Relaxed structures: Zn4SeTe2S

A uniaxial stress strained Zn4SeTe2S along [001]. Positive strain is tensile. Indices refer to the conventional cell of the ordered crystal (Cm). The atoms and the rest of the lattice relaxed, so that the only stress is the imposed one.

Zn4SeTe2S (Cm), relaxed in HSE06 (VASP):
{"group": "Cm", "cell": {"a": 15.341, "b": 4.142, "c": 7.145, "beta": 117.73}, "sites": [["S", "2a", 0.0589, 0, 0.7254], ["Se", "2a", 0.3179, 0, 0.6524], ["Te", "2a", 0.066, 0.5, 0.2353], ["Te", "2a", 0.3083, 0.5, 0.1358], ["Zn", "2a", 0.0017, 0, 0.3558], ["Zn", "2a", 0.0029, 0.5, 0.8197], ["Zn", "2a", 0.236, 0, 0.8867], ["Zn", "2a", 0.2584, 0.5, 0.439]]}

Zn4SeTe2S (Cm), relaxed in r2SCAN (VASP):
{"group": "Cm", "cell": {"a": 15.265, "b": 4.123, "c": 7.095, "beta": 117.69}, "sites": [["S", "2a", 0.0588, 0, 0.3917], ["Se", "2a", 0.3184, 0, 0.9847], ["Te", "2a", 0.0663, 0.5, 0.8954], ["Te", "2a", 0.308, 0.5, 0.4816], ["Zn", "2a", 0.0011, 0, 0.6462], ["Zn", "2a", 0.0034, 0.5, 0.1857], ["Zn", "2a", 0.2355, 0, 0.5862], ["Zn", "2a", 0.2586, 0.5, 0.0785]]}

Zn4SeTe2S (Cm), relaxed in SG4 (VASP):
{"group": "Cm", "cell": {"a": 15.139, "b": 4.094, "c": 7.047, "beta": 117.65}, "sites": [["S", "2a", 0.0584, 0, 0.7262], ["Se", "2a", 0.3186, 0, 0.6528], ["Te", "2a", 0.0664, 0.5, 0.2366], ["Te", "2a", 0.308, 0.5, 0.1337], ["Zn", "2a", 0.0013, 0, 0.3569], ["Zn", "2a", 0.0036, 0.5, 0.8206], ["Zn", "2a", 0.2348, 0, 0.8838], ["Zn", "2a", 0.259, 0.5, 0.4393]]}

Zn4SeTe2S (Cm), relaxed in optB88-vdW (SIESTA):
{"group": "Cm", "cell": {"a": 15.311, "b": 4.165, "c": 7.133, "beta": 117.72}, "sites": [["S", "2a", 0.0579, 0, 0.3879], ["Se", "2a", 0.319, 0, 0.9869], ["Te", "2a", 0.0664, 0.5, 0.8926], ["Te", "2a", 0.3071, 0.5, 0.4842], ["Zn", "2a", 0.001, 0, 0.6433], ["Zn", "2a", 0.0045, 0.5, 0.1856], ["Zn", "2a", 0.2342, 0, 0.5882], ["Zn", "2a", 0.26, 0.5, 0.0813]]}

Zn4SeTe2S (Cm), -0.8% uniaxial strain along [001], relaxed in HSE06 (VASP):
{"group": "Cm", "cell": {"a": 15.329, "b": 4.156, "c": 7.087, "beta": 117.5}, "sites": [["S", "2a", 0.4412, 0.5, 0.273], ["Se", "2a", 0.182, 0.5, 0.3488], ["Te", "2a", 0.1915, 0, 0.8661], ["Te", "2a", 0.4336, 0, 0.7627], ["Zn", "2a", 0.2415, 0, 0.5613], ["Zn", "2a", 0.2645, 0.5, 0.114], ["Zn", "2a", 0.4973, 0, 0.1799], ["Zn", "2a", 0.4984, 0.5, 0.6442]]}

Zn4SeTe2S (Cm), -0.8% uniaxial strain along [001], relaxed in PBEsol (VASP):
{"group": "Cm", "cell": {"a": 15.151, "b": 4.109, "c": 6.996, "beta": 117.42}, "sites": [["S", "2a", 0.0586, 0, 0.7271], ["Se", "2a", 0.3186, 0, 0.652], ["Te", "2a", 0.0668, 0.5, 0.2382], ["Te", "2a", 0.3082, 0.5, 0.1327], ["Zn", "2a", 0.0011, 0, 0.3557], ["Zn", "2a", 0.0032, 0.5, 0.8203], ["Zn", "2a", 0.2346, 0, 0.8845], ["Zn", "2a", 0.2589, 0.5, 0.4395]]}

Zn4SeTe2S (Cm), -0.8% uniaxial strain along [001], relaxed in r2SCAN (VASP):
{"group": "Cm", "cell": {"a": 15.247, "b": 4.137, "c": 7.038, "beta": 117.44}, "sites": [["S", "2a", 0.4413, 0.5, 0.2722], ["Se", "2a", 0.1815, 0.5, 0.3494], ["Te", "2a", 0.1918, 0, 0.8679], ["Te", "2a", 0.4334, 0, 0.7608], ["Zn", "2a", 0.2413, 0, 0.5619], ["Zn", "2a", 0.265, 0.5, 0.1159], ["Zn", "2a", 0.4969, 0, 0.1785], ["Zn", "2a", 0.4989, 0.5, 0.6434]]}

Zn4SeTe2S (Cm), -0.8% uniaxial strain along [001], relaxed in SG4 (VASP):
{"group": "Cm", "cell": {"a": 15.128, "b": 4.108, "c": 6.99, "beta": 117.41}, "sites": [["S", "2a", 0.0583, 0, 0.7277], ["Se", "2a", 0.3188, 0, 0.6518], ["Te", "2a", 0.0668, 0.5, 0.2387], ["Te", "2a", 0.3081, 0.5, 0.1318], ["Zn", "2a", 0.0011, 0, 0.3565], ["Zn", "2a", 0.0034, 0.5, 0.8208], ["Zn", "2a", 0.2342, 0, 0.8832], ["Zn", "2a", 0.2592, 0.5, 0.4395]]}

Zn4SeTe2S (Cm), -0.8% uniaxial strain along [001], relaxed in optB88-vdW (SIESTA):
{"group": "Cm", "cell": {"a": 15.301, "b": 4.181, "c": 7.075, "beta": 117.51}, "sites": [["S", "2a", 0.0582, 0, 0.3866], ["Se", "2a", 0.3194, 0, 0.9892], ["Te", "2a", 0.0665, 0.5, 0.8909], ["Te", "2a", 0.307, 0.5, 0.4858], ["Zn", "2a", 0.0005, 0, 0.6424], ["Zn", "2a", 0.0045, 0.5, 0.1859], ["Zn", "2a", 0.2341, 0, 0.5888], ["Zn", "2a", 0.2598, 0.5, 0.0805]]}

Zn4SeTe2S (Cm), +0.8% uniaxial strain along [001], relaxed in HSE06 (VASP):
{"group": "Cm", "cell": {"a": 15.352, "b": 4.13, "c": 7.202, "beta": 117.96}, "sites": [["S", "2a", 0.0589, 0, 0.724], ["Se", "2a", 0.3177, 0, 0.6535], ["Te", "2a", 0.0656, 0.5, 0.2335], ["Te", "2a", 0.3081, 0.5, 0.1374], ["Zn", "2a", 0.002, 0, 0.356], ["Zn", "2a", 0.003, 0.5, 0.8194], ["Zn", "2a", 0.2364, 0, 0.8873], ["Zn", "2a", 0.2583, 0.5, 0.439]]}

Zn4SeTe2S (Cm), +0.8% uniaxial strain along [001], relaxed in PBEsol (VASP):
{"group": "Cm", "cell": {"a": 15.173, "b": 4.083, "c": 7.109, "beta": 117.89}, "sites": [["S", "2a", 0.0586, 0, 0.7243], ["Se", "2a", 0.3182, 0, 0.654], ["Te", "2a", 0.066, 0.5, 0.2344], ["Te", "2a", 0.3079, 0.5, 0.1362], ["Zn", "2a", 0.0015, 0, 0.3563], ["Zn", "2a", 0.0035, 0.5, 0.8201], ["Zn", "2a", 0.2356, 0, 0.8855], ["Zn", "2a", 0.2586, 0.5, 0.4392]]}

Zn4SeTe2S (Cm), +0.8% uniaxial strain along [001], relaxed in r2SCAN (VASP):
{"group": "Cm", "cell": {"a": 15.274, "b": 4.11, "c": 7.152, "beta": 117.89}, "sites": [["S", "2a", 0.0588, 0, 0.3933], ["Se", "2a", 0.3183, 0, 0.983], ["Te", "2a", 0.066, 0.5, 0.8968], ["Te", "2a", 0.3078, 0.5, 0.4795], ["Zn", "2a", 0.0013, 0, 0.6468], ["Zn", "2a", 0.0035, 0.5, 0.1864], ["Zn", "2a", 0.2358, 0, 0.5862], ["Zn", "2a", 0.2585, 0.5, 0.0781]]}

Zn4SeTe2S (Cm), +0.8% uniaxial strain along [001], relaxed in SG4 (VASP):
{"group": "Cm", "cell": {"a": 15.15, "b": 4.081, "c": 7.103, "beta": 117.89}, "sites": [["S", "2a", 0.4415, 0.5, 0.2755], ["Se", "2a", 0.1816, 0.5, 0.3459], ["Te", "2a", 0.1923, 0, 0.8643], ["Te", "2a", 0.434, 0, 0.7655], ["Zn", "2a", 0.2411, 0, 0.5604], ["Zn", "2a", 0.2647, 0.5, 0.1154], ["Zn", "2a", 0.4962, 0, 0.1798], ["Zn", "2a", 0.4985, 0.5, 0.6432]]}

Zn4SeTe2S (Cm), +0.8% uniaxial strain along [001], relaxed in optB88-vdW (SIESTA):
{"group": "Cm", "cell": {"a": 15.316, "b": 4.152, "c": 7.19, "beta": 117.91}, "sites": [["S", "2a", 0.0581, 0, 0.3899], ["Se", "2a", 0.3187, 0, 0.9851], ["Te", "2a", 0.0658, 0.5, 0.8941], ["Te", "2a", 0.307, 0.5, 0.4815], ["Zn", "2a", 0.0015, 0, 0.6439], ["Zn", "2a", 0.0045, 0.5, 0.1868], ["Zn", "2a", 0.2349, 0, 0.5883], ["Zn", "2a", 0.2595, 0.5, 0.0803]]}

Zn4SeTe2S (Cm), +1.6% uniaxial strain along [001], relaxed in HSE06 (VASP):
{"group": "Cm", "cell": {"a": 15.363, "b": 4.119, "c": 7.259, "beta": 118.19}, "sites": [["S", "2a", 0.0589, 0, 0.3953], ["Se", "2a", 0.3176, 0, 0.9807], ["Te", "2a", 0.0653, 0.5, 0.8988], ["Te", "2a", 0.3079, 0.5, 0.4768], ["Zn", "2a", 0.0021, 0, 0.6483], ["Zn", "2a", 0.0032, 0.5, 0.1873], ["Zn", "2a", 0.2368, 0, 0.5857], ["Zn", "2a", 0.2581, 0.5, 0.0772]]}

Zn4SeTe2S (Cm), +1.6% uniaxial strain along [001], relaxed in PBEsol (VASP):
{"group": "Cm", "cell": {"a": 15.184, "b": 4.071, "c": 7.165, "beta": 118.13}, "sites": [["S", "2a", 0.0587, 0, 0.7229], ["Se", "2a", 0.3181, 0, 0.655], ["Te", "2a", 0.0656, 0.5, 0.2326], ["Te", "2a", 0.3077, 0.5, 0.1379], ["Zn", "2a", 0.0017, 0, 0.3565], ["Zn", "2a", 0.0037, 0.5, 0.8198], ["Zn", "2a", 0.2361, 0, 0.8861], ["Zn", "2a", 0.2585, 0.5, 0.4392]]}

Zn4SeTe2S (Cm), +1.6% uniaxial strain along [001], relaxed in r2SCAN (VASP):
{"group": "Cm", "cell": {"a": 15.284, "b": 4.098, "c": 7.208, "beta": 118.1}, "sites": [["S", "2a", 0.0589, 0, 0.3953], ["Se", "2a", 0.3182, 0, 0.9814], ["Te", "2a", 0.0656, 0.5, 0.8981], ["Te", "2a", 0.3076, 0.5, 0.4769], ["Zn", "2a", 0.0014, 0, 0.6473], ["Zn", "2a", 0.0037, 0.5, 0.1879], ["Zn", "2a", 0.2364, 0, 0.5862], ["Zn", "2a", 0.2583, 0.5, 0.0769]]}

Zn4SeTe2S (Cm), +1.6% uniaxial strain along [001], relaxed in SG4 (VASP):
{"group": "Cm", "cell": {"a": 15.162, "b": 4.069, "c": 7.159, "beta": 118.14}, "sites": [["S", "2a", 0.4415, 0.5, 0.2772], ["Se", "2a", 0.1817, 0.5, 0.3446], ["Te", "2a", 0.1925, 0, 0.8624], ["Te", "2a", 0.4345, 0, 0.7676], ["Zn", "2a", 0.2413, 0, 0.5601], ["Zn", "2a", 0.2642, 0.5, 0.1146], ["Zn", "2a", 0.4959, 0, 0.1803], ["Zn", "2a", 0.4983, 0.5, 0.6434]]}

Zn4SeTe2S (Cm), +1.6% uniaxial strain along [001], relaxed in optB88-vdW (SIESTA):
{"group": "Cm", "cell": {"a": 15.323, "b": 4.135, "c": 7.247, "beta": 118.1}, "sites": [["S", "2a", 0.0583, 0, 0.3925], ["Se", "2a", 0.3187, 0, 0.9832], ["Te", "2a", 0.0653, 0.5, 0.8959], ["Te", "2a", 0.3066, 0.5, 0.478], ["Zn", "2a", 0.0015, 0, 0.6446], ["Zn", "2a", 0.0049, 0.5, 0.1886], ["Zn", "2a", 0.2355, 0, 0.5886], ["Zn", "2a", 0.2591, 0.5, 0.0786]]}

Zn4SeTe2S (Cm), +1.6% uniaxial strain along [001], other dimensions held, relaxed in HSE06 (VASP):
{"group": "Cm", "cell": {"a": 15.394, "b": 4.142, "c": 7.259, "beta": 118.11}, "sites": [["S", "2a", 0.059, 0, 0.7231], ["Se", "2a", 0.3175, 0, 0.6536], ["Te", "2a", 0.0653, 0.5, 0.2325], ["Te", "2a", 0.308, 0.5, 0.1384], ["Zn", "2a", 0.0023, 0, 0.3561], ["Zn", "2a", 0.003, 0.5, 0.819], ["Zn", "2a", 0.2369, 0, 0.8883], ["Zn", "2a", 0.2581, 0.5, 0.4389]]}

Zn4SeTe2S (Cm), +1.6% uniaxial strain along [001], other dimensions held, relaxed in PBEsol (VASP):
{"group": "Cm", "cell": {"a": 15.214, "b": 4.095, "c": 7.165, "beta": 118.03}, "sites": [["S", "2a", 0.4413, 0.5, 0.2764], ["Se", "2a", 0.1821, 0.5, 0.3461], ["Te", "2a", 0.1922, 0, 0.8629], ["Te", "2a", 0.4344, 0, 0.7666], ["Zn", "2a", 0.2415, 0, 0.561], ["Zn", "2a", 0.2639, 0.5, 0.1135], ["Zn", "2a", 0.4965, 0, 0.1802], ["Zn", "2a", 0.4981, 0.5, 0.6433]]}

Zn4SeTe2S (Cm), +1.6% uniaxial strain along [001], other dimensions held, relaxed in r2SCAN (VASP):
{"group": "Cm", "cell": {"a": 15.317, "b": 4.123, "c": 7.208, "beta": 118.07}, "sites": [["S", "2a", 0.0589, 0, 0.7229], ["Se", "2a", 0.318, 0, 0.654], ["Te", "2a", 0.0656, 0.5, 0.2336], ["Te", "2a", 0.3077, 0.5, 0.1376], ["Zn", "2a", 0.0015, 0, 0.3555], ["Zn", "2a", 0.0036, 0.5, 0.8195], ["Zn", "2a", 0.2364, 0, 0.8872], ["Zn", "2a", 0.2583, 0.5, 0.4396]]}

Zn4SeTe2S (Cm), +1.6% uniaxial strain along [001], other dimensions held, relaxed in SG4 (VASP):
{"group": "Cm", "cell": {"a": 15.191, "b": 4.094, "c": 7.159, "beta": 118.02}, "sites": [["S", "2a", 0.0586, 0, 0.7236], ["Se", "2a", 0.3181, 0, 0.6542], ["Te", "2a", 0.0655, 0.5, 0.2332], ["Te", "2a", 0.3076, 0.5, 0.1369], ["Zn", "2a", 0.0019, 0, 0.357], ["Zn", "2a", 0.0038, 0.5, 0.8197], ["Zn", "2a", 0.2359, 0, 0.8859], ["Zn", "2a", 0.2586, 0.5, 0.4396]]}

Zn4SeTe2S (Cm), +1.6% uniaxial strain along [001], other dimensions held, relaxed in optB88-vdW (SIESTA):
{"group": "Cm", "cell": {"a": 15.364, "b": 4.166, "c": 7.247, "beta": 118.1}, "sites": [["S", "2a", 0.0583, 0, 0.3913], ["Se", "2a", 0.3184, 0, 0.9845], ["Te", "2a", 0.0653, 0.5, 0.8945], ["Te", "2a", 0.3068, 0.5, 0.4798], ["Zn", "2a", 0.0018, 0, 0.6442], ["Zn", "2a", 0.0045, 0.5, 0.1875], ["Zn", "2a", 0.2358, 0, 0.5889], ["Zn", "2a", 0.2591, 0.5, 0.0793]]}
